Relaxed structures: HfTe2

Biaxial strain was applied to HfTe2 in the (0001) plane. Positive strain is tensile. The atoms and the rest of the lattice relaxed, so that the only stress is the imposed one.

HfTe2 (P-3m1), +1.2% biaxial strain in the (0001) plane, relaxed in PBE+D3(BJ) (VASP):
{"group": "P-3m1", "cell": {"a": 3.93, "c": 6.525}, "sites": [["Hf", "1a", 0, 0, 0], ["Te", "2d", "1/3", "2/3", 0.2713]]}

HfTe2 (P-3m1), +2.4% biaxial strain in the (0001) plane, relaxed in PBE+D3(BJ) (VASP):
{"group": "P-3m1", "cell": {"a": 3.976, "c": 6.487}, "sites": [["Hf", "1a", 0, 0, 0], ["Te", "2d", "1/3", "2/3", 0.2696]]}

HfTe2 (P-3m1), +3.6% biaxial strain in the (0001) plane, relaxed in PBE+D3(BJ) (VASP):
{"group": "P-3m1", "cell": {"a": 4.023, "c": 6.449}, "sites": [["Hf", "1a", 0, 0, 0], ["Te", "2d", "1/3", "2/3", 0.2679]]}

HfTe2 (P-3m1), +3.6% biaxial strain in the (0001) plane, other dimensions held, relaxed in PBE+D3(BJ) (VASP):
{"group": "P-3m1", "cell": {"a": 4.023, "c": 6.559}, "sites": [["Hf", "1a", 0, 0, 0], ["Te", "2d", "1/3", "2/3", 0.2644]]}
